Trigonal Ga2PBr from first principles

Ga2PBr was built from In2PCl (R-3m; itself made from InTe by substitution) by replacing In by Al, then replacing Cl by Br, then replacing Al by Ga.

We optimised the atoms and lattice with plane-wave PBE in VASP, keeping the symmetry. For comparison we relaxed it with the machine-learned potential SevenNet-l3i5.

Computing times, on virtual CPUs of a shared server
Method | k-points | One run
PBE (VASP) | 11×11×11 | 2.7 min on 1 CPU
SevenNet-l3i5 | n/a | under 1 s on 1 CPU
One run is the wall time to compute the 4-atom cell from scratch, at fixed geometry with those k-points, plus any analysis of its bands, orbitals and charges, which differs between methods.

A machine-learned potential finds that this structure, once disturbed, distorts and gains at least 93 meV per atom. The density of states is a broadened average over interpolated bands, and can be 20% or more from the value at the Fermi level itself. The formation energy's elemental references include the Br2 molecule and orthorhombic P. The Fermi velocity is from interpolated bands, which at times puts it 10 to 20% too low.

The crystal is trigonal (R-3m). Its primitive cell in POSCAR format:
Ga2PBr
1.0
1.9395 3.3593 0
-1.9395 3.3593 0
0 -2.2395 6.6873
P Br Ga
1 1 2
Direct
0 0 0
0.5 0.5 0.5
0.2705 0.2705 0.8115
0.7295 0.7295 0.1885

Property | Method and value
Formation energy (eV/atom) | PBE gives −0.262, SevenNet-l3i5 gives −0.300
Volume per atom (Å³) | PBE gives 21.78, SevenNet-l3i5 gives 22.06
Bulk modulus (GPa) | SevenNet-l3i5 gives 50
Density of states at E_F (states/eV per atom) | PBE gives 0.35
Mean Fermi velocity (10⁵ m/s) | PBE gives 6.7

It has no band gap in PBE.

At 0 K, SevenNet-l3i5 finds a vibration that is very soft or unstable.